Relaxed structures: CaMg6Y

One point defect at a time was put into CaMg6Y: Y-on-Mg antisite (site 1 of 2); Mg vacancy (site 2 of 2). The perfect cell has 48 atoms. Its lattice was held, and the atoms relaxed.

CaMg6Y (P-6m2), relaxed in PBEsol:
{"group": "P-6m2", "cell": {"a": 6.71, "c": 5.192}, "sites": [["Ca", "1c", "1/3", "2/3", 0], ["Mg", "3j", 0.3385, 0.1693, 0], ["Mg", "3k", 0.5073, 0.0147, 0.5], ["Y", "1b", 0, 0, 0.5]]}

A neutral Y-on-Mg antisite (site 1 of 2) in CaMg6Y (P-6m2), 48-atom cell, relaxed in r2SCAN:
{"group": "C2", "cell": {"a": 20.323, "b": 11.734, "c": 12.438, "beta": 123.0}, "sites": [["Ca", "2a", 0, 0.9853, 0], ["Ca", "2b", 0, 0.4853, 0.5], ["Ca", "4c", 0.1624, 0.9837, 0.491], ["Ca", "4c", 0.169, 0.4889, 0.9991], ["Mg", "2b", 0, 0.9908, 0.5], ["Mg", "4c", 0.0033, 0.5744, 0.2554], ["Mg", "4c", 0.0069, 0.076, 0.7524], ["Mg", "4c", 0.0806, 0.2338, 0.4985], ["Mg", "4c", 0.0824, 0.8008, 0.2463], ["Mg", "4c", 0.0833, 0.3131, 0.7511], ["Mg", "4c", 0.0846, 0.7339, 0.5001], ["Mg", "4c", 0.0848, 0.238, 0.0007], ["Mg", "4c", 0.0865, 0.7403, 0.0006], ["Mg", "4c", 0.1618, 0.0746, 0.7474], ["Mg", "4c", 0.1661, 0.9921, 0.0003], ["Mg", "4c", 0.1676, 0.4932, 0.5006], ["Mg", "4c", 0.1689, 0.5726, 0.2571], ["Mg", "4c", 0.1711, 0.0764, 0.2479], ["Mg", "4c", 0.1719, 0.5768, 0.7493], ["Mg", "4c", 0.2463, 0.2361, 0.9996], ["Mg", "4c", 0.2491, 0.3153, 0.2503], ["Mg", "4c", 0.2495, 0.7338, 0.5018], ["Y", "2a", 0, 0.5032, 0], ["Y", "4c", 0.0832, 0.3212, 0.2514], ["Y", "4c", 0.0839, 0.821, 0.7494], ["Y", "4c", 0.2484, 0.3212, 0.748]]}

A neutral Y-on-Mg antisite (site 1 of 2) in CaMg6Y (P-6m2), 48-atom cell, relaxed in PBEsol:
{"group": "C2", "cell": {"a": 20.129, "b": 11.622, "c": 12.364, "beta": 122.87}, "sites": [["Ca", "2a", 0, 0.9858, 0], ["Ca", "2b", 0, 0.4859, 0.5], ["Ca", "4c", 0.1631, 0.9843, 0.4931], ["Ca", "4c", 0.169, 0.4891, 0.9995], ["Mg", "2b", 0, 0.989, 0.5], ["Mg", "4c", 0.0028, 0.5738, 0.2546], ["Mg", "4c", 0.0055, 0.0745, 0.752], ["Mg", "4c", 0.0815, 0.235, 0.4985], ["Mg", "4c", 0.0826, 0.8048, 0.2471], ["Mg", "4c", 0.0832, 0.3147, 0.751], ["Mg", "4c", 0.0839, 0.7348, 0.5], ["Mg", "4c", 0.0841, 0.2389, 0.0006], ["Mg", "4c", 0.0862, 0.7403, 0.0004], ["Mg", "4c", 0.162, 0.0739, 0.7477], ["Mg", "4c", 0.1659, 0.9905, 0.0002], ["Mg", "4c", 0.1677, 0.4908, 0.5009], ["Mg", "4c", 0.1684, 0.5724, 0.2562], ["Mg", "4c", 0.1701, 0.0747, 0.2482], ["Mg", "4c", 0.1712, 0.5755, 0.7494], ["Mg", "4c", 0.2471, 0.237, 0.9998], ["Mg", "4c", 0.2492, 0.3158, 0.2502], ["Mg", "4c", 0.2499, 0.2349, 0.4983], ["Y", "2a", 0, 0.5018, 0], ["Y", "4c", 0.0831, 0.3213, 0.251], ["Y", "4c", 0.0838, 0.8206, 0.7495], ["Y", "4c", 0.2487, 0.3205, 0.7485]]}

A neutral Mg vacancy (site 2 of 2) in CaMg6Y (P-6m2), 48-atom cell, relaxed in r2SCAN:
{"group": "C2", "cell": {"a": 20.323, "b": 11.734, "c": 12.438, "beta": 123.0}, "sites": [["Ca", "4c", 0.0717, 0.0612, 0.2148], ["Ca", "4c", 0.0794, 0.5701, 0.7415], ["Ca", "4c", 0.2499, 0.5703, 0.2525], ["Mg", "2b", 0, 0.3851, 0.5], ["Mg", "4c", 0.0004, 0.3184, 0.7489], ["Mg", "4c", 0.0027, 0.813, 0.2528], ["Mg", "4c", 0.0774, 0.6596, 0.999], ["Mg", "4c", 0.0801, 0.1536, 0.4938], ["Mg", "4c", 0.0839, 0.0752, 0.7473], ["Mg", "4c", 0.0843, 0.5741, 0.251], ["Mg", "4c", 0.0926, 0.6613, 0.5024], ["Mg", "4c", 0.1015, 0.1761, 0.9997], ["Mg", "4c", 0.1653, 0.3174, 0.752], ["Mg", "4c", 0.1657, 0.8992, 0.4939], ["Mg", "4c", 0.167, 0.8122, 0.2535], ["Mg", "4c", 0.1687, 0.3197, 0.252], ["Mg", "4c", 0.1688, 0.4053, 0.9987], ["Mg", "4c", 0.1702, 0.8189, 0.7514], ["Mg", "4c", 0.2474, 0.6586, 0.9988], ["Mg", "4c", 0.2478, 0.1554, 0.4913], ["Mg", "4c", 0.2496, 0.5741, 0.7511], ["Y", "2a", 0, 0.4022, 0], ["Y", "2b", 0, 0.9016, 0.5], ["Y", "4c", 0.1637, 0.9086, 0.9985], ["Y", "4c", 0.1664, 0.4045, 0.5016]]}

A neutral Mg vacancy (site 2 of 2) in CaMg6Y (P-6m2), 48-atom cell, relaxed in PBEsol:
{"group": "C2", "cell": {"a": 20.129, "b": 11.622, "c": 12.364, "beta": 122.87}, "sites": [["Ca", "4c", 0.0714, 0.0599, 0.2139], ["Ca", "4c", 0.0801, 0.57, 0.7438], ["Ca", "4c", 0.2499, 0.0702, 0.7469], ["Mg", "2b", 0, 0.3888, 0.5], ["Mg", "4c", 0.0002, 0.3191, 0.251], ["Mg", "4c", 0.0017, 0.8137, 0.2526], ["Mg", "4c", 0.0778, 0.6598, 0.9996], ["Mg", "4c", 0.0804, 0.1534, 0.4935], ["Mg", "4c", 0.0839, 0.0736, 0.7473], ["Mg", "4c", 0.0843, 0.5728, 0.2513], ["Mg", "4c", 0.0906, 0.6594, 0.5024], ["Mg", "4c", 0.1, 0.1755, 0.9998], ["Mg", "4c", 0.1655, 0.8997, 0.4939], ["Mg", "4c", 0.1661, 0.3185, 0.7517], ["Mg", "4c", 0.1677, 0.8131, 0.2534], ["Mg", "4c", 0.1678, 0.3202, 0.2518], ["Mg", "4c", 0.169, 0.8197, 0.7513], ["Mg", "4c", 0.1691, 0.4062, 0.9992], ["Mg", "4c", 0.2473, 0.6586, 0.9994], ["Mg", "4c", 0.2474, 0.1546, 0.491], ["Mg", "4c", 0.2493, 0.5726, 0.7507], ["Y", "2a", 0, 0.403, 0], ["Y", "2b", 0, 0.9019, 0.5], ["Y", "4c", 0.1635, 0.9093, 0.9987], ["Y", "4c", 0.1665, 0.4043, 0.5013]]}
